Trigonal In8Se5S3 from first principles

In8Se5S3 was modelled from Ga8Se5S3 (P3m1; itself made from GaSe by substitution) by replacing Ga by In.

How was it computed?
PBE+D3(BJ): plane-wave DFT (our DFT code), gave the structure
HSE06@PBE: hybrid DFT (GPAW), at the PBE+D3(BJ) geometry
MACE-MPA-0+D3(BJ): machine-learned potential, relaxed for itself

Computing times, on virtual CPUs of a shared Intel Xeon (Granite Rapids) server
Method | k-points | One run
PBE+D3(BJ) (our DFT code) | 7×7×1 | not given
r2SCAN+D3(BJ) (GPAW) | 7×7×1 | 5.5 min on 8 CPUs
HSE06@PBE (GPAW) | 4×4×1 | 3.6 min on 4 CPUs
MACE-MPA-0+D3(BJ) | n/a | under 1 s on 1 CPU
One run is the wall time to compute the 16-atom cell from scratch, at fixed geometry with those k-points, plus any analysis of its bands, orbitals and charges, which differs between methods.

The formation energy's elemental references include the S8 molecule.

Where are the atoms?
The crystal is trigonal, P3m1 (No. 156), with a = 3.980 Å, c = 32.810 Å. Its sites are S 1a (0, 0, 0.0765), 1c (2/3, 1/3, 0.8283), 1c (2/3, 1/3, 0.6743); In 1b (1/3, 2/3, 0.0422), 1b (1/3, 2/3, 0.4606), 1a (0, 0, 0.2049), 1a (0, 0, 0.2899), 1b (1/3, 2/3, 0.5456), 1b (1/3, 2/3, 0.9569), 1a (0, 0, 0.7086), 1a (0, 0, 0.7940); Se 1a (0, 0, 0.4206), 1c (2/3, 1/3, 0.3301), 1c (2/3, 1/3, 0.1649), 1a (0, 0, 0.9170), 1a (0, 0, 0.5856).

What does the calculation predict?
Property | PBE+D3(BJ) | HSE06@PBE | MACE-MPA-0+D3(BJ)
Band gap (eV) | 0.36 | 0.97 | n/a
Formation energy (eV/atom) | −0.518 | n/a | −0.535
Volume per atom (Å³) | 28.13 | n/a | 29.04
Bulk modulus (GPa) | 28 | n/a | 29
Harmonic-mean electron mass (m_e) | 0.087 | n/a | n/a

In PBE+D3(BJ) the gap is direct; the valence edge is mainly Se p and S p.

What is known of its stability?
At 0 K, PBE+D3(BJ) finds no imaginary vibration at the zone centre.